SrCeNiO4 (I4mm)

The starting structure is that of Nd2NiO4 (I4/mmm), with Nd replaced by equal parts of Sr and Ce in one ordered arrangement.

GPAW relaxed the cell in PBE, with GPAW's PBE PAW data sets, plane waves to 800 eV, Gaussian smearing of 0.1 eV. That geometry also served for revTPSS (VASP). A copy was also relaxed with the machine-learned potential SevenNet-l3i5.

Computing times, on virtual CPUs of a shared server
Method | k-points | One run
PBE (GPAW) | 9×9×9 | 13 min on 8 CPUs
revTPSS (VASP) | 9×9×9 | not given
SevenNet-l3i5 | n/a | 1 s on 1 CPU
One run is the wall time to compute the 7-atom cell from scratch, at fixed geometry with those k-points, plus any analysis of its bands, orbitals and charges, which differs between methods.

A machine-learned potential finds that this structure, once disturbed, distorts and gains at least 42 meV per atom. The density of states is a broadened average over interpolated bands, and can be 20% or more from the value at the Fermi level itself. The orbitals' densities at the program's own Fermi level add up to more than the PBE density of states. Two such values in three are over 10% too low, and some by half. PBE often misses the gap of magnetic compounds like this one. The spins were started parallel, and another order may lie lower.

Property | PBE | SevenNet-l3i5 | revTPSS
Formation energy (eV/atom) | −2.349 | n/a | n/a
Spin moment per atom (μB) | 0.14 | n/a | 0.26
Volume per atom (Å³) | 13.12 | 13.30 | n/a
Density of states at E_F (states/eV per atom) | 0.68 | n/a | 0.54

It has no band gap in PBE, and the states at the Fermi level are mainly Ce f.

At 0 K, SevenNet-l3i5 finds it unstable, with imaginary vibration at the zone centre (down to 109i cm⁻¹).

The crystal is tetragonal (I4mm). Its primitive cell in POSCAR format:
SrCeNiO4
1.0
0 -3.7988 0
-3.7988 0 0
1.8994 -1.8994 -6.3621
O Ni Sr Ce
4 1 1 1
Direct
0.5099 0.9901 0.9803
0.0099 0.4901 0.9803
0.8056 0.1944 0.3887
0.1694 0.8306 0.6613
0.0091 0.9909 0.9818
0.3588 0.6412 0.2824
0.6374 0.3626 0.7253